Relaxed structures: Cu2ZnSnS3Se

Biaxial strain was applied to Cu2ZnSnS3Se in the (001) plane. Positive strain is tensile. Indices refer to the conventional cell of the ordered crystal (Cc). The atoms and the rest of the lattice relaxed, so that the only stress is the imposed one.

Cu2ZnSnS3Se (Cc), relaxed in SG4 (VASP):
{"group": "Cc", "cell": {"a": 10.778, "b": 7.773, "c": 7.71, "beta": 90.17}, "sites": [["Cu", "4a", 0.0066, 0.2624, 0.2374], ["Cu", "4a", 0.231, 0.4853, 0.5], ["S", "4a", 0.1211, 0.0087, 0.2521], ["S", "4a", 0.1266, 0.4967, 0.2493], ["S", "4a", 0.3839, 0.2824, 0.502], ["Se", "4a", 0.3848, 0.287, 0.9948], ["Sn", "4a", 0.2747, 0.0054, 0.5033], ["Zn", "4a", 0.0096, 0.2649, 0.7582]]}

Cu2ZnSnS3Se (Cc), +1% biaxial strain in the (001) plane, relaxed in r2SCAN (VASP):
{"group": "Cc", "cell": {"a": 11.037, "b": 7.89, "c": 7.708, "beta": 90.13}, "sites": [["Cu", "4a", 0.2638, 0.4844, 0.4984], ["Cu", "4a", 0.4906, 0.2644, 0.7626], ["S", "4a", 0.1173, 0.2731, 0.4976], ["S", "4a", 0.3711, 0.4968, 0.7494], ["S", "4a", 0.3804, 0.0061, 0.7498], ["Se", "4a", 0.1165, 0.2786, 0.0041], ["Sn", "4a", 0.2303, 0.0047, 0.4991], ["Zn", "4a", 0.4916, 0.2733, 0.2419]]}

Cu2ZnSnS3Se (Cc), +1% biaxial strain in the (001) plane, relaxed in PBEsol (VASP):
{"group": "Cc", "cell": {"a": 10.941, "b": 7.847, "c": 7.64, "beta": 90.14}, "sites": [["Cu", "4a", 0.008, 0.2628, 0.238], ["Cu", "4a", 0.2351, 0.4849, 0.5002], ["S", "4a", 0.1183, 0.008, 0.2513], ["S", "4a", 0.1273, 0.4959, 0.2494], ["S", "4a", 0.3834, 0.2794, 0.5027], ["Se", "4a", 0.3841, 0.2844, 0.9951], ["Sn", "4a", 0.2722, 0.0052, 0.5022], ["Zn", "4a", 0.0099, 0.2682, 0.7582]]}

Cu2ZnSnS3Se (Cc), +1% biaxial strain in the (001) plane, relaxed in SG4 (VASP):
{"group": "Cc", "cell": {"a": 10.887, "b": 7.849, "c": 7.63, "beta": 90.18}, "sites": [["Cu", "4a", 0.2669, 0.4847, 0.5], ["Cu", "4a", 0.4923, 0.2624, 0.7621], ["S", "4a", 0.117, 0.2814, 0.4978], ["S", "4a", 0.3743, 0.4963, 0.7509], ["S", "4a", 0.3799, 0.0083, 0.7481], ["Se", "4a", 0.1164, 0.2863, 0.0051], ["Sn", "4a", 0.2251, 0.0053, 0.497], ["Zn", "4a", 0.4898, 0.2662, 0.2419]]}

Cu2ZnSnS3Se (Cc), +2% biaxial strain in the (001) plane, relaxed in r2SCAN (VASP):
{"group": "Cc", "cell": {"a": 11.147, "b": 7.968, "c": 7.643, "beta": 90.14}, "sites": [["Cu", "4a", 0.2623, 0.4829, 0.4987], ["Cu", "4a", 0.4903, 0.2648, 0.762], ["S", "4a", 0.118, 0.2718, 0.4977], ["S", "4a", 0.3717, 0.4963, 0.7497], ["S", "4a", 0.3809, 0.0059, 0.7498], ["Se", "4a", 0.1174, 0.2782, 0.0039], ["Sn", "4a", 0.2302, 0.0043, 0.4991], ["Zn", "4a", 0.491, 0.2751, 0.2421]]}

Cu2ZnSnS3Se (Cc), +2% biaxial strain in the (001) plane, relaxed in PBEsol (VASP):
{"group": "Cc", "cell": {"a": 11.049, "b": 7.925, "c": 7.568, "beta": 90.14}, "sites": [["Cu", "4a", 0.263, 0.4841, 0.4997], ["Cu", "4a", 0.491, 0.2633, 0.7616], ["S", "4a", 0.1173, 0.2782, 0.4971], ["S", "4a", 0.3733, 0.4957, 0.7506], ["S", "4a", 0.3825, 0.0079, 0.749], ["Se", "4a", 0.1169, 0.2838, 0.0049], ["Sn", "4a", 0.2278, 0.0049, 0.4982], ["Zn", "4a", 0.4897, 0.2694, 0.2419]]}

Cu2ZnSnS3Se (Cc), +2% biaxial strain in the (001) plane, relaxed in SG4 (VASP):
{"group": "Cc", "cell": {"a": 10.995, "b": 7.927, "c": 7.557, "beta": 90.17}, "sites": [["Cu", "4a", 0.0086, 0.2629, 0.2384], ["Cu", "4a", 0.2354, 0.4835, 0.5001], ["S", "4a", 0.1191, 0.008, 0.2514], ["S", "4a", 0.1253, 0.4959, 0.2492], ["S", "4a", 0.3823, 0.2797, 0.5025], ["Se", "4a", 0.3825, 0.2856, 0.9951], ["Sn", "4a", 0.2746, 0.0048, 0.5024], ["Zn", "4a", 0.0106, 0.2678, 0.758]]}

Cu2ZnSnS3Se (Cc), +3% biaxial strain in the (001) plane, relaxed in r2SCAN (VASP):
{"group": "Cc", "cell": {"a": 11.256, "b": 8.046, "c": 7.584, "beta": 90.15}, "sites": [["Cu", "4a", 0.2609, 0.483, 0.4993], ["Cu", "4a", 0.4901, 0.2677, 0.7616], ["S", "4a", 0.1187, 0.271, 0.4975], ["S", "4a", 0.3721, 0.497, 0.7502], ["S", "4a", 0.381, 0.0066, 0.7496], ["Se", "4a", 0.1181, 0.2772, 0.0039], ["Sn", "4a", 0.2301, 0.0043, 0.4989], ["Zn", "4a", 0.4907, 0.2756, 0.242]]}

Cu2ZnSnS3Se (Cc), +3% biaxial strain in the (001) plane, relaxed in PBEsol (VASP):
{"group": "Cc", "cell": {"a": 11.158, "b": 8.003, "c": 7.504, "beta": 90.15}, "sites": [["Cu", "4a", 0.2612, 0.4839, 0.4997], ["Cu", "4a", 0.4901, 0.2639, 0.7613], ["S", "4a", 0.1181, 0.2772, 0.4968], ["S", "4a", 0.3737, 0.4955, 0.7506], ["S", "4a", 0.3831, 0.0078, 0.7492], ["Se", "4a", 0.1178, 0.2828, 0.005], ["Sn", "4a", 0.2281, 0.0048, 0.4984], ["Zn", "4a", 0.4896, 0.271, 0.2419]]}

Cu2ZnSnS3Se (Cc), +3% biaxial strain in the (001) plane, relaxed in SG4 (VASP):
{"group": "Cc", "cell": {"a": 11.103, "b": 8.005, "c": 7.49, "beta": 90.17}, "sites": [["Cu", "4a", 0.2624, 0.4829, 0.4999], ["Cu", "4a", 0.4904, 0.2636, 0.7612], ["S", "4a", 0.1184, 0.278, 0.4972], ["S", "4a", 0.3747, 0.4954, 0.7508], ["S", "4a", 0.382, 0.0077, 0.7489], ["Se", "4a", 0.1183, 0.2844, 0.0049], ["Sn", "4a", 0.2262, 0.0046, 0.4979], ["Zn", "4a", 0.4892, 0.2702, 0.242]]}

Cu2ZnSnS3Se (Cc), +3% biaxial strain in the (001) plane, other dimensions held, relaxed in r2SCAN (VASP):
{"group": "Cc", "cell": {"a": 11.256, "b": 8.046, "c": 7.783, "beta": 90.1}, "sites": [["Cu", "4a", 0.0084, 0.2699, 0.2376], ["Cu", "4a", 0.2374, 0.4844, 0.5011], ["S", "4a", 0.12, 0.0066, 0.2502], ["S", "4a", 0.13, 0.4974, 0.2504], ["S", "4a", 0.3825, 0.269, 0.5023], ["Se", "4a", 0.3834, 0.2743, 0.9966], ["Sn", "4a", 0.2679, 0.0047, 0.5008], ["Zn", "4a", 0.0087, 0.2768, 0.7581]]}

Cu2ZnSnS3Se (Cc), +3% biaxial strain in the (001) plane, other dimensions held, relaxed in PBEsol (VASP):
{"group": "Cc", "cell": {"a": 11.158, "b": 8.003, "c": 7.719, "beta": 90.13}, "sites": [["Cu", "4a", 0.262, 0.4855, 0.4997], ["Cu", "4a", 0.491, 0.2654, 0.7619], ["S", "4a", 0.1168, 0.2748, 0.4966], ["S", "4a", 0.3708, 0.4959, 0.7505], ["S", "4a", 0.383, 0.008, 0.7492], ["Se", "4a", 0.116, 0.2793, 0.0049], ["Sn", "4a", 0.2311, 0.0052, 0.4984], ["Zn", "4a", 0.4909, 0.2731, 0.2416]]}

Cu2ZnSnS3Se (Cc), +3% biaxial strain in the (001) plane, other dimensions held, relaxed in SG4 (VASP):
{"group": "Cc", "cell": {"a": 11.103, "b": 8.005, "c": 7.71, "beta": 90.17}, "sites": [["Cu", "4a", 0.0088, 0.2659, 0.2381], ["Cu", "4a", 0.2372, 0.4846, 0.5003], ["S", "4a", 0.1178, 0.0078, 0.251], ["S", "4a", 0.1288, 0.4958, 0.2494], ["S", "4a", 0.3829, 0.2752, 0.5031], ["Se", "4a", 0.3836, 0.2803, 0.995], ["Sn", "4a", 0.2703, 0.0051, 0.5019], ["Zn", "4a", 0.0091, 0.2734, 0.7583]]}
